Relaxed structures: B6P

In B6P, a fraction x of the P atoms was replaced by As. Every composition used one cell of 14 atoms with 2 of these sites, and the atoms and the lattice relaxed.

B6P (R-3m), relaxed in r2SCAN (VASP):
{"group": "R-3m", "cell": {"a": 5.978, "c": 11.828}, "sites": [["B", "18h", 0.0221, 0.511, 0.1951], ["B", "18h", 0.1046, 0.2092, 0.3826], ["P", "6c", 0, 0, 0.0947]]}

B12AsP (R3m), relaxed in r2SCAN (VASP):
{"group": "R3m", "cell": {"a": 6.057, "c": 11.87}, "sites": [["As", "3a", 0, 0, 0.0954], ["B", "9b", 0.0241, 0.5121, 0.1953], ["B", "9b", 0.1037, 0.2073, 0.3823], ["B", "9b", 0.1821, 0.3642, 0.139], ["B", "9b", 0.2084, 0.1042, 0.6182], ["P", "3a", 0, 0, 0.9001]]}

B6As (R-3m), relaxed in r2SCAN (VASP):
{"group": "R-3m", "cell": {"a": 6.136, "c": 11.899}, "sites": [["As", "6c", 0, 0, 0.1004], ["B", "18h", 0.0327, 0.5164, 0.1946], ["B", "18h", 0.1033, 0.2066, 0.3816]]}
